Relaxed structures: Cd6Zn2SSe7

One point defect at a time was put into Cd6Zn2SSe7: Se vacancy (site 1 of 7); Se vacancy (site 5 of 7); Cd interstitial. The perfect cell has 48 atoms. Its lattice was held, and the atoms relaxed.

Cd6Zn2SSe7 (P3m1), relaxed in PBEsol:
{"group": "P3m1", "cell": {"a": 4.188, "c": 27.604}, "sites": [["Cd", "1b", "1/3", "2/3", 0.0092], ["Cd", "1b", "1/3", "2/3", 0.7487], ["Cd", "1c", "2/3", "1/3", 0.1291], ["Cd", "1c", "2/3", "1/3", 0.374], ["Cd", "1c", "2/3", "1/3", 0.6185], ["Cd", "1c", "2/3", "1/3", 0.879], ["S", "1b", "1/3", "2/3", 0.1004], ["Se", "1b", "1/3", "2/3", 0.3388], ["Se", "1b", "1/3", "2/3", 0.5834], ["Se", "1b", "1/3", "2/3", 0.8437], ["Se", "1c", "2/3", "1/3", 0.2248], ["Se", "1c", "2/3", "1/3", 0.4694], ["Se", "1c", "2/3", "1/3", 0.7135], ["Se", "1c", "2/3", "1/3", 0.9739], ["Zn", "1b", "1/3", "2/3", 0.2503], ["Zn", "1b", "1/3", "2/3", 0.4949]]}

Cd6Zn2SSe7 (P3m1), relaxed in r2SCAN+D3(BJ)-ATM:
{"group": "P3m1", "cell": {"a": 4.202, "c": 27.741}, "sites": [["Cd", "1b", "1/3", "2/3", 0.121], ["Cd", "1b", "1/3", "2/3", 0.3817], ["Cd", "1b", "1/3", "2/3", 0.6259], ["Cd", "1b", "1/3", "2/3", 0.8705], ["Cd", "1c", "2/3", "1/3", 0.2514], ["Cd", "1c", "2/3", "1/3", 0.9907], ["S", "1c", "2/3", "1/3", 0.8996], ["Se", "1b", "1/3", "2/3", 0.0261], ["Se", "1b", "1/3", "2/3", 0.2868], ["Se", "1b", "1/3", "2/3", 0.5306], ["Se", "1b", "1/3", "2/3", 0.7749], ["Se", "1c", "2/3", "1/3", 0.1565], ["Se", "1c", "2/3", "1/3", 0.4169], ["Se", "1c", "2/3", "1/3", 0.6613], ["Zn", "1c", "2/3", "1/3", 0.5051], ["Zn", "1c", "2/3", "1/3", 0.7495]]}

A neutral Se vacancy (site 1 of 7) in Cd6Zn2SSe7 (P3m1), 48-atom cell, relaxed in HSE06:
47
Lattice="0 7.3403 0 -6.3569 3.6702 0 0 0 27.8516" pbc="T T T"
Cd -1.934 6.221 0.234
Cd -4.052 2.618 0.349
Cd -6.113 6.188 0.349
S -1.876 6.254 2.758
S -4.024 2.706 2.901
S -6.023 6.169 2.901
Cd -1.911 1.38 3.43
Cd -6.114 8.661 3.43
Cd -3.851 5.114 4.184
Se -0.092 4.844 6.144
Se -2.205 8.504 6.144
Zn -2.6 5.836 6.447
Zn -0.667 2.724 7.122
Zn -4.329 9.066 7.122
Se -2.313 6.002 9.126
Se -0.181 2.352 9.449
Se -4.408 9.673 9.449
Cd -4.307 4.851 10.33
Cd -0.269 4.846 10.352
Cd -2.292 8.35 10.352
Se -4.349 4.827 12.989
Se -0.134 4.832 13.008
Se -2.236 8.474 13.008
Zn -0.113 2.378 13.741
Zn -4.352 9.719 13.741
Zn -2.236 6.046 13.784
Se -0.062 2.403 16.214
Se -2.191 6.072 16.245
Se -4.304 9.751 16.214
Cd -4.308 4.85 17.232
Cd -0.058 4.851 17.208
Cd -2.183 8.53 17.208
Se -2.098 1.231 19.858
Se -4.215 4.904 19.881
Se -6.337 8.574 19.858
Cd -4.214 2.45 20.86
Cd -6.34 6.132 20.86
Cd -2.085 6.134 20.874
Se -4.129 2.49 23.508
Se -6.263 6.185 23.508
Se -1.991 6.188 23.527
Cd -4.13 4.953 24.449
Cd -2.007 1.297 24.543
Cd -6.235 8.619 24.543
Se -4.046 5.001 27.094
Se -1.932 1.368 27.195
Se -6.136 8.649 27.195

A neutral Se vacancy (site 1 of 7) in Cd6Zn2SSe7 (P3m1), 48-atom cell, relaxed in PBEsol:
47
Lattice="0 7.2544 0 -6.2825 3.6272 0 0 0 27.6041" pbc="T T T"
Cd -1.931 6.137 0.246
Cd -4.023 2.589 0.375
Cd -6.049 6.099 0.375
S -1.876 6.169 2.748
S -3.983 2.696 2.901
S -5.937 6.08 2.901
Cd -1.894 1.363 3.399
Cd -6.046 8.556 3.399
Cd -3.807 5.053 4.19
Se -0.113 4.802 6.081
Se -2.178 8.379 6.081
Zn -2.558 5.775 6.396
Zn -0.662 2.692 7.048
Zn -4.28 8.958 7.048
Se -2.273 5.939 9.009
Se -0.168 2.321 9.352
Se -4.354 9.572 9.352
Cd -4.234 4.807 10.24
Cd -0.263 4.789 10.251
Cd -2.264 8.255 10.251
Se -4.284 4.778 12.871
Se -0.121 4.783 12.885
Se -2.198 8.381 12.885
Zn -0.102 2.358 13.6
Zn -2.198 5.983 13.647
Zn -4.288 9.61 13.6
Se -0.048 2.381 16.048
Se -4.242 9.645 16.048
Se -2.155 6.007 16.083
Cd -0.045 4.8 17.047
Cd -2.146 8.438 17.047
Cd -4.248 4.799 17.079
Se -2.071 1.217 19.67
Se -4.163 4.848 19.701
Se -6.262 8.475 19.67
Cd -4.163 2.419 20.678
Cd -6.266 6.063 20.678
Cd -2.057 6.064 20.696
Se -4.094 2.446 23.3
Se -6.209 6.109 23.3
Se -1.974 6.112 23.323
Cd -4.097 4.886 24.226
Cd -1.998 1.275 24.35
Cd -6.175 8.51 24.35
Se -4.015 4.934 26.847
Se -1.926 1.349 26.975
Se -6.075 8.535 26.975

A neutral Se vacancy (site 1 of 7) in Cd6Zn2SSe7 (P3m1), 48-atom cell, relaxed in r2SCAN:
47
Lattice="0 7.3125 0 -6.3328 3.6563 0 0 0 27.8354" pbc="T T T"
Cd -1.939 6.19 0.248
Cd -4.043 2.616 0.377
Cd -6.087 6.155 0.377
S -1.889 6.219 2.77
S -4.011 2.717 2.923
S -5.983 6.132 2.923
Cd -1.906 1.374 3.429
Cd -6.093 8.627 3.429
Cd -3.833 5.097 4.255
Se -0.098 4.828 6.142
Se -2.198 8.466 6.142
Zn -2.58 5.82 6.469
Zn -0.675 2.718 7.112
Zn -4.314 9.021 7.112
Se -2.3 5.982 9.103
Se -0.173 2.342 9.422
Se -4.389 9.643 9.422
Cd -4.283 4.837 10.327
Cd -0.264 4.829 10.34
Cd -2.281 8.322 10.34
Se -4.326 4.812 12.979
Se -0.127 4.817 12.994
Se -2.222 8.446 12.994
Zn -0.108 2.373 13.72
Zn -4.329 9.685 13.72
Zn -2.221 6.027 13.764
Se -0.059 2.395 16.177
Se -2.182 6.05 16.209
Se -4.286 9.716 16.177
Cd -4.291 4.832 17.216
Cd -0.057 4.833 17.185
Cd -2.173 8.499 17.185
Se -2.09 1.226 19.829
Se -6.314 8.542 19.829
Se -4.198 4.886 19.859
Cd -4.198 2.438 20.848
Cd -6.318 6.11 20.848
Cd -2.075 6.111 20.865
Se -4.118 2.471 23.49
Se -6.249 6.163 23.49
Se -1.982 6.165 23.512
Cd -4.121 4.93 24.428
Cd -2.005 1.29 24.551
Cd -6.216 8.583 24.551
Se -4.038 4.978 27.069
Se -1.93 1.364 27.197
Se -6.114 8.611 27.197

A neutral Se vacancy (site 5 of 7) in Cd6Zn2SSe7 (P3m1), 48-atom cell, relaxed in HSE06:
{"group": "P31m", "cell": {"a": 7.34, "c": 27.852}, "sites": [["Cd", "1a", 0, 0, 0.0069], ["Cd", "1a", 0, 0, 0.7511], ["Cd", "2b", "1/3", "2/3", 0.0083], ["Cd", "2b", "1/3", "2/3", 0.7424], ["Cd", "3c", 0, 0.2593, 0.6143], ["Cd", "3c", 0, 0.3324, 0.1289], ["Cd", "3c", 0, 0.3346, 0.3762], ["Cd", "3c", 0, 0.3392, 0.8765], ["S", "1a", 0, 0, 0.0995], ["S", "2b", "1/3", "2/3", 0.1005], ["Se", "1a", 0, 0, 0.3418], ["Se", "1a", 0, 0, 0.8457], ["Se", "2b", "1/3", "2/3", 0.3413], ["Se", "2b", "1/3", "2/3", 0.5903], ["Se", "2b", "1/3", "2/3", 0.8398], ["Se", "3c", 0, 0.3245, 0.7104], ["Se", "3c", 0, 0.333, 0.2257], ["Se", "3c", 0, 0.3331, 0.4729], ["Se", "3c", 0, 0.335, 0.9729], ["Zn", "1a", 0, 0, 0.2519], ["Zn", "1a", 0, 0, 0.4853], ["Zn", "2b", "1/3", "2/3", 0.2516], ["Zn", "2b", "1/3", "2/3", 0.504]]}

A neutral Se vacancy (site 5 of 7) in Cd6Zn2SSe7 (P3m1), 48-atom cell, relaxed in PBEsol:
{"group": "P31m", "cell": {"a": 7.254, "c": 27.604}, "sites": [["Cd", "1a", 0, 0, 0.0068], ["Cd", "1a", 0, 0, 0.7513], ["Cd", "2b", "1/3", "2/3", 0.0087], ["Cd", "2b", "1/3", "2/3", 0.7405], ["Cd", "3c", 0, 0.6589, 0.876], ["Cd", "3c", 0, 0.6666, 0.3776], ["Cd", "3c", 0, 0.6678, 0.1295], ["Cd", "3c", 0, 0.7464, 0.6123], ["S", "1a", 0, 0, 0.0994], ["S", "2b", "1/3", "2/3", 0.1007], ["Se", "1a", 0, 0, 0.3419], ["Se", "1a", 0, 0, 0.8455], ["Se", "2b", "1/3", "2/3", 0.3419], ["Se", "2b", "1/3", "2/3", 0.5909], ["Se", "2b", "1/3", "2/3", 0.8379], ["Se", "3c", 0, 0.6645, 0.9722], ["Se", "3c", 0, 0.6667, 0.4743], ["Se", "3c", 0, 0.6668, 0.2263], ["Se", "3c", 0, 0.6779, 0.7085], ["Zn", "1a", 0, 0, 0.2523], ["Zn", "1a", 0, 0, 0.4899], ["Zn", "2b", "1/3", "2/3", 0.2523], ["Zn", "2b", "1/3", "2/3", 0.5044]]}

A neutral Se vacancy (site 5 of 7) in Cd6Zn2SSe7 (P3m1), 48-atom cell, relaxed in r2SCAN:
{"group": "P31m", "cell": {"a": 7.313, "c": 27.835}, "sites": [["Cd", "1a", 0, 0, 0.2488], ["Cd", "1a", 0, 0, 0.9931], ["Cd", "2b", "1/3", "2/3", 0.2586], ["Cd", "2b", "1/3", "2/3", 0.9913], ["Cd", "3c", 0, 0.6596, 0.1236], ["Cd", "3c", 0, 0.6655, 0.6231], ["Cd", "3c", 0, 0.6678, 0.8704], ["Cd", "3c", 0, 0.7465, 0.3868], ["S", "1a", 0, 0, 0.9004], ["S", "2b", "1/3", "2/3", 0.8992], ["Se", "1a", 0, 0, 0.1544], ["Se", "1a", 0, 0, 0.6583], ["Se", "2b", "1/3", "2/3", 0.1613], ["Se", "2b", "1/3", "2/3", 0.4097], ["Se", "2b", "1/3", "2/3", 0.6587], ["Se", "3c", 0, 0.6647, 0.0274], ["Se", "3c", 0, 0.667, 0.5265], ["Se", "3c", 0, 0.667, 0.7737], ["Se", "3c", 0, 0.6766, 0.2907], ["Zn", "1a", 0, 0, 0.5147], ["Zn", "1a", 0, 0, 0.7476], ["Zn", "2b", "1/3", "2/3", 0.4955], ["Zn", "2b", "1/3", "2/3", 0.748]]}

A neutral Cd interstitial in Cd6Zn2SSe7 (P3m1), 48-atom cell, relaxed in HSE06:
{"group": "P31m", "cell": {"a": 7.34, "c": 27.852}, "sites": [["Cd", "1a", 0, 0, 0.1787], ["Cd", "3c", 0, 0.3336, 0.7474], ["Cd", "3c", 0, 0.3379, 0.0042], ["Cd", "3c", 0, 0.6653, 0.3775], ["Cd", "3c", 0, 0.6665, 0.6191], ["Cd", "3c", 0, 0.6665, 0.1241], ["Cd", "3c", 0, 0.6674, 0.8758], ["S", "3c", 0, 0.3437, 0.0952], ["Se", "3c", 0, 0.3313, 0.3436], ["Se", "3c", 0, 0.3331, 0.5855], ["Se", "3c", 0, 0.3339, 0.842], ["Se", "3c", 0, 0.653, 0.2276], ["Se", "3c", 0, 0.6663, 0.4722], ["Se", "3c", 0, 0.6668, 0.7136], ["Se", "3c", 0, 0.6703, 0.9703], ["Zn", "3c", 0, 0.3291, 0.2558], ["Zn", "3c", 0, 0.3332, 0.4973]]}

A neutral Cd interstitial in Cd6Zn2SSe7 (P3m1), 48-atom cell, relaxed in PBEsol:
{"group": "P31m", "cell": {"a": 7.254, "c": 27.604}, "sites": [["Cd", "1a", 0, 0, 0.1789], ["Cd", "3c", 0, 0.3327, 0.8764], ["Cd", "3c", 0, 0.3333, 0.6189], ["Cd", "3c", 0, 0.3344, 0.3771], ["Cd", "3c", 0, 0.3364, 0.1256], ["Cd", "3c", 0, 0.6625, 0.0053], ["Cd", "3c", 0, 0.6666, 0.7477], ["S", "3c", 0, 0.6596, 0.0963], ["Se", "3c", 0, 0.33, 0.971], ["Se", "3c", 0, 0.3333, 0.7133], ["Se", "3c", 0, 0.3336, 0.4718], ["Se", "3c", 0, 0.3504, 0.2272], ["Se", "3c", 0, 0.6661, 0.8421], ["Se", "3c", 0, 0.6667, 0.5846], ["Se", "3c", 0, 0.6686, 0.3425], ["Zn", "3c", 0, 0.6667, 0.4966], ["Zn", "3c", 0, 0.6759, 0.2547]]}

A neutral Cd interstitial in Cd6Zn2SSe7 (P3m1), 48-atom cell, relaxed in r2SCAN:
{"group": "P31m", "cell": {"a": 7.313, "c": 27.835}, "sites": [["Cd", "1a", 0, 0, 0.8209], ["Cd", "3c", 0, 0.3315, 0.8751], ["Cd", "3c", 0, 0.3325, 0.124], ["Cd", "3c", 0, 0.3334, 0.3812], ["Cd", "3c", 0, 0.3348, 0.6224], ["Cd", "3c", 0, 0.6617, 0.9954], ["Cd", "3c", 0, 0.6665, 0.2526], ["S", "3c", 0, 0.6549, 0.9045], ["Se", "3c", 0, 0.3293, 0.0296], ["Se", "3c", 0, 0.3332, 0.2869], ["Se", "3c", 0, 0.3336, 0.5278], ["Se", "3c", 0, 0.3476, 0.772], ["Se", "3c", 0, 0.666, 0.1583], ["Se", "3c", 0, 0.6667, 0.4154], ["Se", "3c", 0, 0.6688, 0.6568], ["Zn", "3c", 0, 0.6667, 0.503], ["Zn", "3c", 0, 0.6715, 0.7441]]}

A neutral Cd interstitial in Cd6Zn2SSe7 (P3m1), 48-atom cell, relaxed in r2SCAN+D3(BJ)-ATM:
{"group": "P31m", "cell": {"a": 7.279, "c": 27.741}, "sites": [["Cd", "1a", 0, 0, 0.8207], ["Cd", "3c", 0, 0.3324, 0.8747], ["Cd", "3c", 0, 0.3326, 0.1238], ["Cd", "3c", 0, 0.3335, 0.3812], ["Cd", "3c", 0, 0.3351, 0.6224], ["Cd", "3c", 0, 0.6618, 0.9951], ["Cd", "3c", 0, 0.6665, 0.2525], ["S", "3c", 0, 0.6557, 0.9043], ["Se", "3c", 0, 0.3294, 0.0295], ["Se", "3c", 0, 0.3332, 0.287], ["Se", "3c", 0, 0.3337, 0.5279], ["Se", "3c", 0, 0.3489, 0.772], ["Se", "3c", 0, 0.666, 0.1583], ["Se", "3c", 0, 0.6668, 0.4156], ["Se", "3c", 0, 0.6691, 0.657], ["Zn", "3c", 0, 0.6668, 0.5032], ["Zn", "3c", 0, 0.673, 0.7443]]}
